Relaxed structures: CdTiO3

Films of CdTiO3 with (10-11) faces were cut to different thicknesses. Each has the bulk's composition, and bare surfaces. Indices refer to the conventional cell of the ordered crystal (R-3). The in-plane lattice was held at the bulk's, and all atoms relaxed.

CdTiO3 (R-3), relaxed in PBEsol:
{"group": "R-3", "cell": {"a": 5.231, "c": 14.802}, "sites": [["Cd", "6c", 0, 0, 0.3634], ["O", "18f", 0.0119, 0.6224, 0.4258], ["Ti", "6c", 0, 0, 0.1496]]}

The (10-11) surface of CdTiO3 (R-3), 4.3 Å film, relaxed in PBEsol:
10
Lattice="5.2313 0 0 -2.6156 5.1599 0 0 0 16.7923" pbc="T T F"
O 3.273 2.231 6.667
Cd -0.088 1.294 6.938
O -1.27 4.807 7.421
Ti 2.737 3.292 7.973
O 0.952 2.749 8.258
O 1.664 5.063 8.534
Ti -0.121 4.519 8.819
O -1.345 3.005 9.371
Cd 0.088 1.358 9.854
O 1.958 0.421 10.125

The (10-11) surface of CdTiO3 (R-3), 8.7 Å film, relaxed in PBEsol:
20
Lattice="5.2313 0 0 -2.6156 5.1599 0 0 0 21.1245" pbc="T T F"
O 3.284 2.379 6.532
Cd -0.132 1.356 6.943
O -1.242 4.871 7.609
Ti 2.7 3.396 7.843
O 0.916 2.779 8.191
O 1.577 5.141 8.468
Ti -0.051 4.418 8.99
O 3.689 2.955 9.31
Cd 0.034 1.34 9.928
O 1.982 0.449 10.333
O 0.634 3.529 10.791
Cd 2.582 2.638 11.197
O 4.157 1.023 11.815
Ti 0.051 4.72 12.134
O -1.577 3.997 12.657
O 1.7 1.199 12.934
Ti -0.085 0.582 13.282
O 1.242 4.266 13.515
Cd 2.748 2.622 14.181
O -0.668 1.599 14.593

The (10-11) surface of CdTiO3 (R-3), 13.0 Å film, relaxed in PBEsol:
30
Lattice="5.2313 0 0 -2.6156 5.1599 0 0 0 25.4567" pbc="T T F"
O 3.296 2.365 6.541
Cd -0.111 1.357 6.961
O -1.224 4.867 7.582
Ti 2.712 3.395 7.838
O 0.926 2.797 8.186
O 1.602 5.152 8.486
Ti -0.037 4.427 8.96
O 3.703 2.969 9.307
Cd -0.001 1.344 9.999
O 1.995 0.5 10.286
O 0.624 3.551 10.785
Cd 2.584 2.641 11.191
O 4.175 0.976 11.896
Ti 0.006 4.776 12.053
O -1.646 4.036 12.567
O 1.646 1.268 12.89
Ti -0.006 0.528 13.404
O 1.056 4.328 13.561
Cd 2.647 2.663 14.266
O -0.624 1.753 14.671
O -1.995 4.804 15.17
Cd 0.001 3.96 15.458
O 1.528 2.334 16.15
Ti 0.037 0.877 16.497
O 3.629 0.152 16.971
O -0.926 2.507 17.271
Ti 2.519 1.909 17.618
O 1.224 0.437 17.875
Cd 0.111 3.947 18.496
O 1.935 2.939 18.916

The (10-11) surface of CdTiO3 (R-3), 17.3 Å film, relaxed in PBEsol:
40
Lattice="5.2313 0 0 -2.6156 5.1599 0 0 0 29.7889" pbc="T T F"
O 3.275 2.388 6.541
Cd -0.133 1.376 6.954
O -1.243 4.886 7.587
Ti 2.692 3.414 7.843
O 0.906 2.81 8.186
O 4.198 0.008 8.477
Ti -0.055 4.443 8.962
O 3.682 2.989 9.312
Cd -0.006 1.364 9.979
O 1.986 0.514 10.291
O 0.617 3.563 10.784
Cd 2.579 2.654 11.21
O 4.182 0.981 11.877
Ti 0.004 4.785 12.052
O -1.647 4.052 12.572
O 1.659 1.285 12.896
Ti 0 0.538 13.374
O 1.058 4.346 13.557
Cd 2.614 2.669 14.331
O -0.608 1.802 14.628
O -2.007 4.828 15.161
Cd 0.002 3.961 15.458
O 1.558 2.284 16.232
Ti 0 0.932 16.415
O 3.573 0.185 16.893
O -0.969 2.578 17.217
Ti 2.612 1.845 17.737
O 1.049 0.489 17.912
Cd 0.037 3.976 18.579
O 1.999 3.067 19.005
O 3.245 0.956 19.498
Cd 0.006 0.106 19.81
O -1.067 3.641 20.477
Ti 2.67 2.187 20.827
O 1.033 1.463 21.312
O 1.71 3.82 21.603
Ti -0.077 3.216 21.946
O 3.859 1.744 22.202
Cd 0.133 0.094 22.835
O -0.66 4.242 23.248
